Relaxed structures: MnCu2In

Films of MnCu2In with (110) faces were cut to different thicknesses. Each has the bulk's composition, and bare surfaces. The in-plane lattice was held at the bulk's, and all atoms relaxed.

MnCu2In (Fm-3m), spin-polarized, relaxed in AM05 (SIESTA):
{"group": "Fm-3m", "cell": {"a": 6.104}, "sites": [["Cu", "8c", 0.25, 0.25, 0.25], ["In", "4b", 0, 0, 0.5], ["Mn", "4a", 0, 0, 0]]}

The (110) surface of MnCu2In (Fm-3m), 4.3 Å film, spin-polarized, relaxed in r2SCAN (our DFT code):
8
Lattice="4.3615 0 0 0 6.1681 0 0 0 15.1526" pbc="T T F"
In 2.181 0 6.237
Mn 2.181 3.084 6.489
Cu 0 1.635 6.639
Cu 0 4.533 6.639
Cu 2.181 1.449 8.514
Cu 2.181 4.719 8.514
Mn 0 0 8.663
In 0 3.084 8.916

The (110) surface of MnCu2In (Fm-3m), 4.3 Å film, spin-polarized, relaxed in PBEsol (our DFT code):
8
Lattice="4.3052 0 0 0 6.0884 0 0 0 15.1526" pbc="T T F"
In 2.153 0 6.224
Cu 0 1.686 6.612
Mn 2.153 3.044 6.637
Cu 0 4.402 6.612
Mn 0 0 8.515
Cu 2.153 1.358 8.541
Cu 2.153 4.731 8.541
In 0 3.044 8.928

The (110) surface of MnCu2In (Fm-3m), 4.3 Å film, spin-polarized, relaxed in r2SCAN+rVV10 (our DFT code):
8
Lattice="4.341 0 0 0 6.1392 0 0 0 15.1526" pbc="T T F"
In 2.171 0 6.23
Mn 2.171 3.07 6.468
Cu 0 1.621 6.654
Cu 0 4.518 6.654
Cu 2.171 1.448 8.499
Cu 2.171 4.691 8.499
Mn 0 0 8.684
In 0 3.07 8.923

The (110) surface of MnCu2In (Fm-3m), 4.3 Å film, spin-polarized, relaxed in AM05 (SIESTA):
8
Lattice="4.3163 0 0 0 6.1042 0 0 0 15.1526" pbc="T T F"
In 2.158 0 6.127
Mn 2.158 3.052 6.576
Cu 0 1.687 6.684
Cu 0 4.417 6.684
Cu 2.158 1.365 8.469
Cu 2.158 4.739 8.469
Mn 0 0 8.577
In 0 3.052 9.026

The (110) surface of MnCu2In (Fm-3m), 6.5 Å film, spin-polarized, relaxed in r2SCAN (our DFT code):
12
Lattice="4.3615 0 0 0 6.1681 0 0 0 17.3052" pbc="T T F"
In 2.181 0 6.232
Cu 0 1.535 6.521
Mn 2.181 3.084 6.535
Cu 0 4.634 6.521
Mn 0 0 8.653
Cu 2.181 1.407 8.653
In 0 3.084 8.653
Cu 2.181 4.761 8.653
Cu 0 1.535 10.784
Mn 2.181 3.084 10.771
Cu 0 4.634 10.784
In 2.181 0 11.073

The (110) surface of MnCu2In (Fm-3m), 6.5 Å film, spin-polarized, relaxed in PBEsol (our DFT code):
12
Lattice="4.3052 0 0 0 6.0884 0 0 0 17.3052" pbc="T T F"
In 2.153 0 6.256
Cu 0 1.556 6.531
Cu 0 4.533 6.531
Mn 2.153 3.044 6.643
Mn 0 0 8.653
Cu 2.153 1.362 8.653
In 0 3.044 8.653
Cu 2.153 4.727 8.653
Mn 2.153 3.044 10.662
Cu 0 1.556 10.774
Cu 0 4.533 10.774
In 2.153 0 11.049

The (110) surface of MnCu2In (Fm-3m), 6.5 Å film, spin-polarized, relaxed in r2SCAN+rVV10 (our DFT code):
12
Lattice="4.341 0 0 0 6.1392 0 0 0 17.3052" pbc="T T F"
In 2.171 0 6.245
Cu 0 1.53 6.527
Mn 2.171 3.07 6.537
Cu 0 4.609 6.527
Mn 0 0 8.653
Cu 2.171 1.403 8.653
In 0 3.07 8.653
Cu 2.171 4.736 8.653
Cu 0 1.53 10.778
Mn 2.171 3.07 10.768
Cu 0 4.609 10.778
In 2.171 0 11.06

The (110) surface of MnCu2In (Fm-3m), 6.5 Å film, spin-polarized, relaxed in AM05 (SIESTA):
12
Lattice="4.3163 0 0 0 6.1042 0 0 0 17.3052" pbc="T T F"
In 2.158 0 6.23
Cu 0 1.566 6.518
Cu 0 4.539 6.518
Mn 2.158 3.052 6.64
Mn 0 0 8.653
Cu 2.158 1.362 8.653
In 0 3.052 8.653
Cu 2.158 4.743 8.653
Mn 2.158 3.052 10.666
Cu 0 1.566 10.787
Cu 0 4.539 10.787
In 2.158 0 11.075

The (110) surface of MnCu2In (Fm-3m), 8.6 Å film, spin-polarized, relaxed in r2SCAN (our DFT code):
16
Lattice="4.3615 0 0 0 6.1681 0 0 0 19.4578" pbc="T T F"
In 2.181 0 5.926
Mn 2.181 3.084 6.462
Cu 0 1.304 6.703
Cu 0 4.864 6.703
Cu 2.181 1.327 8.385
Cu 2.181 4.841 8.385
In 0 3.084 8.629
Mn 0 0 8.981
Mn 2.181 3.084 10.477
In 2.181 0 10.829
Cu 0 1.757 11.073
Cu 0 4.411 11.073
Cu 2.181 1.78 12.755
Cu 2.181 4.388 12.755
Mn 0 0 12.996
In 0 3.084 13.532

The (110) surface of MnCu2In (Fm-3m), 8.6 Å film, spin-polarized, relaxed in PBEsol (our DFT code):
16
Lattice="4.3052 0 0 0 6.0884 0 0 0 19.4578" pbc="T T F"
In 2.153 0 5.929
Mn 2.153 3.044 6.544
Cu 0 1.32 6.734
Cu 0 4.768 6.734
Cu 2.153 1.311 8.392
Cu 2.153 4.778 8.392
In 0 3.044 8.681
Mn 0 0 8.978
Mn 2.153 3.044 10.48
In 2.153 0 10.777
Cu 0 1.733 11.066
Cu 0 4.355 11.066
Cu 2.153 1.724 12.724
Cu 2.153 4.365 12.724
Mn 0 0 12.914
In 0 3.044 13.529

The (110) surface of MnCu2In (Fm-3m), 8.6 Å film, spin-polarized, relaxed in r2SCAN+rVV10 (our DFT code):
16
Lattice="4.341 0 0 0 6.1392 0 0 0 19.4578" pbc="T T F"
In 2.171 0 5.939
Mn 2.171 3.07 6.465
Cu 0 1.305 6.711
Cu 0 4.835 6.711
Cu 2.171 1.325 8.39
Cu 2.171 4.814 8.39
In 0 3.07 8.639
Mn 0 0 8.979
Mn 2.171 3.07 10.479
In 2.171 0 10.819
Cu 0 1.744 11.068
Cu 0 4.395 11.068
Cu 2.171 1.765 12.746
Cu 2.171 4.374 12.746
Mn 0 0 12.993
In 0 3.07 13.518

The (110) surface of MnCu2In (Fm-3m), 8.6 Å film, spin-polarized, relaxed in AM05 (SIESTA):
16
Lattice="4.3163 0 0 0 6.1042 0 0 0 19.4578" pbc="T T F"
In 2.158 0 5.87
Mn 2.158 3.052 6.528
Cu 0 1.333 6.728
Cu 0 4.772 6.728
Cu 2.158 1.316 8.362
Cu 2.158 4.788 8.362
In 0 3.052 8.704
Mn 0 0 8.957
Mn 2.158 3.052 10.5
In 2.158 0 10.754
Cu 0 1.736 11.096
Cu 0 4.368 11.096
Cu 2.158 1.719 12.73
Cu 2.158 4.385 12.73
Mn 0 0 12.93
In 0 3.052 13.587
